Relaxed structures: Sc2InS

In Sc2InS, every S atom was replaced by Se or Te. Each began in the structure of Sc2InS, and the atoms and the lattice relaxed within its symmetry.

Sc2InS (R3m), relaxed in mBEEF (VASP):
{"group": "R3m", "cell": {"a": 3.561, "c": 23.125}, "sites": [["In", "3a", 0, 0, 0.5643], ["S", "3a", 0, 0, 0.3965], ["Sc", "3a", 0, 0, 0.7968], ["Sc", "3a", 0, 0, 0.9985]]}

Sc2InS (R3m), relaxed in optB88-vdW (SIESTA):
{"group": "R3m", "cell": {"a": 3.565, "c": 23.118}, "sites": [["In", "3a", 0, 0, 0.4354], ["S", "3a", 0, 0, 0.6034], ["Sc", "3a", 0, 0, 0.0006], ["Sc", "3a", 0, 0, 0.2043]]}

Sc2InSe (R3m), relaxed in r2SCAN (VASP):
{"group": "R3m", "cell": {"a": 3.652, "c": 23.536}, "sites": [["In", "3a", 0, 0, 0.5645], ["Sc", "3a", 0, 0, 0.8008], ["Sc", "3a", 0, 0, 0.9944], ["Se", "3a", 0, 0, 0.3964]]}

Sc2InSe (R3m), relaxed in mBEEF (VASP):
{"group": "R3m", "cell": {"a": 3.653, "c": 23.571}, "sites": [["In", "3a", 0, 0, 0.5647], ["Sc", "3a", 0, 0, 0.8013], ["Sc", "3a", 0, 0, 0.9938], ["Se", "3a", 0, 0, 0.3965]]}

Sc2InSe (R3m), relaxed in optB88-vdW (SIESTA):
{"group": "R3m", "cell": {"a": 3.666, "c": 23.6}, "sites": [["In", "3a", 0, 0, 0.4353], ["Sc", "3a", 0, 0, 0.0062], ["Sc", "3a", 0, 0, 0.1987], ["Se", "3a", 0, 0, 0.6037]]}

Sc2InTe (R3m), unstable to distortion according to a learned potential, relaxed in r2SCAN (VASP):
{"group": "R3m", "cell": {"a": 3.852, "c": 23.916}, "sites": [["In", "3a", 0, 0, 0.5647], ["Sc", "3a", 0, 0, 0.8095], ["Sc", "3a", 0, 0, 0.9858], ["Te", "3a", 0, 0, 0.3961]]}

Sc2InTe (R3m), unstable to distortion according to a learned potential, relaxed in PBEsol (Quantum ESPRESSO):
{"group": "R3m", "cell": {"a": 3.768, "c": 23.918}, "sites": [["In", "3a", 0, 0, 0.5648], ["Sc", "3a", 0, 0, 0.8081], ["Sc", "3a", 0, 0, 0.9869], ["Te", "3a", 0, 0, 0.3965]]}

Sc2InTe (R3m), unstable to distortion according to a learned potential, relaxed in mBEEF (VASP):
{"group": "R3m", "cell": {"a": 3.849, "c": 23.88}, "sites": [["In", "3a", 0, 0, 0.5645], ["Sc", "3a", 0, 0, 0.8094], ["Sc", "3a", 0, 0, 0.9858], ["Te", "3a", 0, 0, 0.3964]]}

Sc2InTe (R3m), unstable to distortion according to a learned potential, relaxed in optB88-vdW (SIESTA):
{"group": "R3m", "cell": {"a": 3.864, "c": 23.967}, "sites": [["In", "3a", 0, 0, 0.4351], ["Sc", "3a", 0, 0, 0.0144], ["Sc", "3a", 0, 0, 0.1904], ["Te", "3a", 0, 0, 0.6039]]}

Sc2InSe (R3m), held on the lattice of Sc2InS, relaxed in r2SCAN (VASP):
{"group": "R3m", "cell": {"a": 3.555, "c": 23.102}, "sites": [["In", "3a", 0, 0, 0.5645], ["Sc", "3a", 0, 0, 0.8014], ["Sc", "3a", 0, 0, 0.9937], ["Se", "3a", 0, 0, 0.3965]]}

Sc2InSe (R3m), held on the lattice of Sc2InS, relaxed in PBEsol (Quantum ESPRESSO):
{"group": "R3m", "cell": {"a": 3.507, "c": 22.855}, "sites": [["In", "3a", 0, 0, 0.4355], ["Sc", "3a", 0, 0, 0.0058], ["Sc", "3a", 0, 0, 0.1992], ["Se", "3a", 0, 0, 0.6033]]}

Sc2InSe (R3m), held on the lattice of Sc2InS, relaxed in mBEEF (VASP):
{"group": "R3m", "cell": {"a": 3.561, "c": 23.121}, "sites": [["In", "3a", 0, 0, 0.4354], ["Sc", "3a", 0, 0, 0.0071], ["Sc", "3a", 0, 0, 0.1979], ["Se", "3a", 0, 0, 0.6034]]}

Sc2InSe (R3m), held on the lattice of Sc2InS, relaxed in optB88-vdW (SIESTA):
{"group": "R3m", "cell": {"a": 3.565, "c": 23.118}, "sites": [["In", "3a", 0, 0, 0.5647], ["Sc", "3a", 0, 0, 0.802], ["Sc", "3a", 0, 0, 0.9931], ["Se", "3a", 0, 0, 0.3964]]}
